Crystal record: TaMo3S5Se3 (Pm)

The starting structure is that of MoS2 (P6_3/mmc), with 1/4 of the Mo replaced by Ta and 3/8 of the S replaced by Se in one ordered arrangement.

The geometry is from PBE+D3(BJ) (GPAW, 500 eV cutoff) under symmetry constraints.

Computing times, on virtual CPUs of a shared server
Method | k-points | One run
PBE+D3(BJ) (GPAW) | 6×10×3 | 2.4 min on 8 CPUs
r2SCAN+rVV10 (VASP) | 6×10×3 | not given
One run is the wall time to compute the 12-atom cell from scratch, at fixed geometry with those k-points, plus any analysis of its bands, orbitals and charges, which differs between methods.

The density of states is a broadened average over interpolated bands, and can be 20% or more from the value at the Fermi level itself. The formation energy's elemental references include the S8 molecule.

The crystal is monoclinic (Pm). Its primitive cell in extended XYZ format, in Å:
12
Lattice="5.6055 0 0.0238 0 3.2365 0 0.0596 0 12.2443" pbc="T T T"
S 1.875 1.618 4.634
S 0.991 0 10.748
S 1.885 1.618 1.468
S 3.805 1.618 7.712
S 3.795 1.618 10.788
Se 1.009 0 7.534
Se 4.638 0 4.755
Se 4.654 0 1.374
Mo 1.947 1.618 9.24
Mo 3.696 1.618 3.059
Mo 4.72 0 9.25
Ta 0.976 0 3.047

Property | PBE+D3(BJ)
Formation energy (eV/atom) | −0.924
Density of states within 0.4 eV of E_F (states/eV per atom) | 0.23